Relaxed structures: Sr2HfTiO6

Films of Sr2HfTiO6 with (100) faces were cut to different thicknesses. Each has the bulk's composition, and bare surfaces. The in-plane lattice was held at the bulk's, and all atoms relaxed.

The (100) surface of Sr2HfTiO6 (I4/m), 5.6 Å film, relaxed in PBEsol (VASP):
20
Lattice="8.042 0 0 0 5.6005 0 0 0 18.1971" pbc="T T F"
O 4.021 1.262 6.726
O 0 4.17 6.807
Sr 2.013 5.551 7.359
Sr 6.029 5.551 7.359
Hf 4.021 2.583 8.12
Ti 0 2.979 8.109
O 1.971 2.807 8.177
O 6.071 2.807 8.177
O 0 1.029 8.265
O 4.021 4.618 8.393
O 0 3.783 9.804
O 4.021 1.772 9.932
O 2.05 5.594 10.02
O 5.992 5.594 10.02
Hf 0 0.217 10.077
Ti 4.021 5.422 10.088
Sr 2.008 2.85 10.838
Sr 6.034 2.85 10.838
O 4.021 4.231 11.39
O 0 1.539 11.471

The (100) surface of Sr2HfTiO6 (I4/m), 8.4 Å film, relaxed in PBEsol (VASP):
30
Lattice="8.042 0 0 0 5.6005 0 0 0 20.9974" pbc="T T F"
O 4.021 0.975 6.689
O 0 4.365 6.748
Hf 4.021 2.581 7.74
O 1.969 2.777 7.747
O 6.073 2.777 7.747
Sr 2.001 5.556 7.658
Sr 6.041 5.556 7.658
Ti 0 2.978 7.833
O 0 1.078 8.719
O 4.021 4.479 8.858
O 4.021 1.64 9.441
O 0 3.847 9.447
Hf 0 0 10.499
O 2.058 0 10.499
Ti 4.021 0 10.499
O 5.984 0 10.499
Sr 2.056 2.8 10.499
Sr 5.986 2.8 10.499
O 0 1.753 11.55
O 4.021 3.961 11.556
O 4.021 1.121 12.139
O 0 4.523 12.278
Ti 0 2.622 13.164
O 1.969 2.824 13.25
O 6.073 2.824 13.25
Sr 2.001 0.044 13.339
Sr 6.041 0.044 13.339
Hf 4.021 3.02 13.257
O 0 1.236 14.249
O 4.021 4.625 14.308

The (100) surface of Sr2HfTiO6 (I4/m), 11.2 Å film, relaxed in PBEsol (VASP):
40
Lattice="8.042 0 0 0 5.6005 0 0 0 23.7977" pbc="T T F"
O 4.021 0.946 6.703
O 0 4.365 6.727
Sr 1.996 5.535 7.64
Sr 6.046 5.535 7.64
Hf 4.021 2.541 7.771
O 1.973 2.781 7.753
O 6.069 2.781 7.753
Ti 0 2.993 7.833
O 0 1.09 8.693
O 4.021 4.464 8.857
O 0 3.868 9.432
O 4.021 1.623 9.473
Hf 0 0.08 10.463
Sr 2.029 2.794 10.546
Sr 6.013 2.794 10.546
Ti 4.021 5.488 10.465
O 2.057 5.581 10.488
O 5.985 5.581 10.488
O 4.021 3.971 11.626
O 0 1.696 11.667
O 4.021 1.105 12.131
O 0 4.43 12.171
Sr 1.992 0.006 13.252
Sr 6.05 0.006 13.252
Hf 4.021 2.72 13.335
O 1.964 2.819 13.31
O 6.078 2.819 13.31
Ti 0 2.913 13.333
O 0 1.177 14.325
O 4.021 4.533 14.365
O 0 3.937 14.941
O 4.021 1.711 15.105
O 2.048 0.019 16.044
O 5.994 0.019 16.044
Hf 0 0.259 16.027
Ti 4.021 5.408 15.965
Sr 2.025 2.866 16.158
Sr 6.017 2.866 16.158
O 0 1.855 17.094
O 4.021 4.036 17.071
